Relaxed structures: TiSnPtS6

Biaxial strain was applied to TiSnPtS6 in the (0001) plane. Positive strain is tensile. The atoms and the rest of the lattice relaxed, so that the only stress is the imposed one.

TiSnPtS6 (R3), relaxed in rev-vdW-DF2 (VASP):
{"group": "R3", "cell": {"a": 6.151, "c": 17.095}, "sites": [["Pt", "3a", 0, 0, 0.6671], ["S", "9b", 0.0014, 0.363, 0.4151], ["S", "9b", 0.0037, 0.6817, 0.5854], ["Sn", "3a", 0, 0, 0.3436], ["Ti", "3a", 0, 0, 0.988]]}

TiSnPtS6 (R3), relaxed in LDA (SIESTA):
{"group": "R3", "cell": {"a": 6.084, "c": 16.356}, "sites": [["Pt", "3a", 0, 0, 0.3328], ["S", "9b", 0.0162, 0.6717, 0.0848], ["S", "9b", 0.0309, 0.3337, 0.9147], ["Sn", "3a", 0, 0, 0.6563], ["Ti", "3a", 0, 0, 0.0122]]}

TiSnPtS6 (R3), -1% biaxial strain in the (0001) plane, relaxed in HSE06+D3 (VASP):
{"group": "R3", "cell": {"a": 6.033, "c": 17.822}, "sites": [["Pt", "3a", 0, 0, 0.3333], ["S", "9b", 0.0187, 0.6768, 0.0781], ["S", "9b", 0.0222, 0.3394, 0.9219], ["Sn", "3a", 0, 0, 0.6647], ["Ti", "3a", 0, 0, 0.0022]]}

TiSnPtS6 (R3), -1% biaxial strain in the (0001) plane, relaxed in rev-vdW-DF2 (VASP):
{"group": "R3", "cell": {"a": 6.089, "c": 17.29}, "sites": [["Pt", "3a", 0, 0, 0.6671], ["S", "9b", 0.0008, 0.363, 0.4152], ["S", "9b", 0.0029, 0.6804, 0.5852], ["Sn", "3a", 0, 0, 0.3436], ["Ti", "3a", 0, 0, 0.9884]]}

TiSnPtS6 (R3), -1% biaxial strain in the (0001) plane, relaxed in r2SCAN+D3(BJ) (VASP):
{"group": "R3", "cell": {"a": 6.061, "c": 17.41}, "sites": [["Pt", "3a", 0, 0, 0.3331], ["S", "9b", 0.0159, 0.6727, 0.0804], ["S", "9b", 0.0241, 0.3378, 0.9194], ["Sn", "3a", 0, 0, 0.6616], ["Ti", "3a", 0, 0, 0.0058]]}

TiSnPtS6 (R3), -1% biaxial strain in the (0001) plane, relaxed in LDA (SIESTA):
{"group": "R3", "cell": {"a": 6.036, "c": 16.526}, "sites": [["Pt", "3a", 0, 0, 0.6671], ["S", "9b", 0.0043, 0.6817, 0.5818], ["S", "9b", 0.0311, 0.3334, 0.7519], ["Sn", "3a", 0, 0, 0.3438], ["Ti", "3a", 0, 0, 0.988]]}

TiSnPtS6 (R3), +1% biaxial strain in the (0001) plane, relaxed in HSE06+D3 (VASP):
{"group": "R3", "cell": {"a": 6.155, "c": 17.499}, "sites": [["Pt", "3a", 0, 0, 0.3332], ["S", "9b", 0.0203, 0.6772, 0.0775], ["S", "9b", 0.0227, 0.3406, 0.9224], ["Sn", "3a", 0, 0, 0.665], ["Ti", "3a", 0, 0, 0.0019]]}

TiSnPtS6 (R3), +1% biaxial strain in the (0001) plane, relaxed in rev-vdW-DF2 (VASP):
{"group": "R3", "cell": {"a": 6.212, "c": 16.908}, "sites": [["Pt", "3a", 0, 0, 0.6672], ["S", "9b", 0.0021, 0.363, 0.415], ["S", "9b", 0.0046, 0.683, 0.5856], ["Sn", "3a", 0, 0, 0.3435], ["Ti", "3a", 0, 0, 0.9878]]}

TiSnPtS6 (R3), +1% biaxial strain in the (0001) plane, relaxed in r2SCAN+D3(BJ) (VASP):
{"group": "R3", "cell": {"a": 6.183, "c": 17.067}, "sites": [["Pt", "3a", 0, 0, 0.333], ["S", "9b", 0.0175, 0.6731, 0.0798], ["S", "9b", 0.0249, 0.3388, 0.9199], ["Sn", "3a", 0, 0, 0.6613], ["Ti", "3a", 0, 0, 0.0065]]}

TiSnPtS6 (R3), +1% biaxial strain in the (0001) plane, relaxed in LDA (SIESTA) (doubtful: it relaxed to a cell whose proportions differ from the given one's by over 8%):
{"group": "R3", "cell": {"a": 6.158, "c": 16.092}, "sites": [["Pt", "3a", 0, 0, 0.3327], ["S", "9b", 0.018, 0.6728, 0.0848], ["S", "9b", 0.0307, 0.3342, 0.9147], ["Sn", "3a", 0, 0, 0.6566], ["Ti", "3a", 0, 0, 0.0123]]}

TiSnPtS6 (R3), +2% biaxial strain in the (0001) plane, relaxed in HSE06+D3 (VASP):
{"group": "R3", "cell": {"a": 6.216, "c": 17.321}, "sites": [["Pt", "3a", 0, 0, 0.6668], ["S", "9b", 0.0079, 0.3564, 0.4107], ["S", "9b", 0.0102, 0.6559, 0.2561], ["Sn", "3a", 0, 0, 0.3348], ["Ti", "3a", 0, 0, 0.9983]]}

TiSnPtS6 (R3), +2% biaxial strain in the (0001) plane, relaxed in rev-vdW-DF2 (VASP) (doubtful: the cells may differ in a second way, such as a distortion that only some of them made, so their differences needn't come from the stated change):
{"group": "R3", "cell": {"a": 6.274, "c": 16.664}, "sites": [["Pt", "3a", 0, 0, 0.6664], ["S", "9b", 0.0065, 0.6452, 0.2514], ["S", "9b", 0.0092, 0.3531, 0.4146], ["Sn", "3a", 0, 0, 0.3252], ["Ti", "3a", 0, 0, 0.0106]]}

TiSnPtS6 (R3), +2% biaxial strain in the (0001) plane, relaxed in r2SCAN+D3(BJ) (VASP) (doubtful: the cells may differ in a second way, such as a distortion that only some of them made, so their differences needn't come from the stated change):
{"group": "R3", "cell": {"a": 6.244, "c": 16.868}, "sites": [["Pt", "3a", 0, 0, 0.3335], ["S", "9b", 0.0213, 0.3418, 0.9202], ["S", "9b", 0.0223, 0.6795, 0.0801], ["Sn", "3a", 0, 0, 0.6683], ["Ti", "3a", 0, 0, 0.9974]]}

TiSnPtS6 (R3), +2% biaxial strain in the (0001) plane, relaxed in LDA (SIESTA) (doubtful: it relaxed to a cell whose proportions differ from the given one's by over 8%):
{"group": "R3", "cell": {"a": 6.219, "c": 15.728}, "sites": [["Pt", "3a", 0, 0, 0.6663], ["S", "9b", 0.0071, 0.6457, 0.2469], ["S", "9b", 0.0078, 0.3563, 0.4189], ["Sn", "3a", 0, 0, 0.3267], ["Ti", "3a", 0, 0, 0.0094]]}

TiSnPtS6 (R3), +2% biaxial strain in the (0001) plane, other dimensions held, relaxed in HSE06+D3 (VASP):
{"group": "R3", "cell": {"a": 6.216, "c": 17.667}, "sites": [["Pt", "3a", 0, 0, 0.6668], ["S", "9b", 0.0079, 0.3568, 0.4093], ["S", "9b", 0.0104, 0.6874, 0.5908], ["Sn", "3a", 0, 0, 0.3354], ["Ti", "3a", 0, 0, 0.9976]]}

TiSnPtS6 (R3), +2% biaxial strain in the (0001) plane, other dimensions held, relaxed in rev-vdW-DF2 (VASP):
{"group": "R3", "cell": {"a": 6.274, "c": 17.098}, "sites": [["Pt", "3a", 0, 0, 0.6672], ["S", "9b", 0.0031, 0.3633, 0.4132], ["S", "9b", 0.0056, 0.6844, 0.5874], ["Sn", "3a", 0, 0, 0.3435], ["Ti", "3a", 0, 0, 0.9875]]}

TiSnPtS6 (R3), +2% biaxial strain in the (0001) plane, other dimensions held, relaxed in r2SCAN+D3(BJ) (VASP):
{"group": "R3", "cell": {"a": 6.244, "c": 17.241}, "sites": [["Pt", "3a", 0, 0, 0.333], ["S", "9b", 0.0184, 0.6735, 0.0782], ["S", "9b", 0.0254, 0.3397, 0.9215], ["Sn", "3a", 0, 0, 0.6612], ["Ti", "3a", 0, 0, 0.0069]]}

TiSnPtS6 (R3), +2% biaxial strain in the (0001) plane, other dimensions held, relaxed in LDA (SIESTA) (doubtful: it relaxed to a cell whose proportions differ from the given one's by over 8%):
{"group": "R3", "cell": {"a": 6.219, "c": 16.143}, "sites": [["Pt", "3a", 0, 0, 0.6662], ["S", "9b", 0.007, 0.6449, 0.2489], ["S", "9b", 0.0088, 0.3559, 0.417], ["Sn", "3a", 0, 0, 0.3261], ["Ti", "3a", 0, 0, 0.01]]}
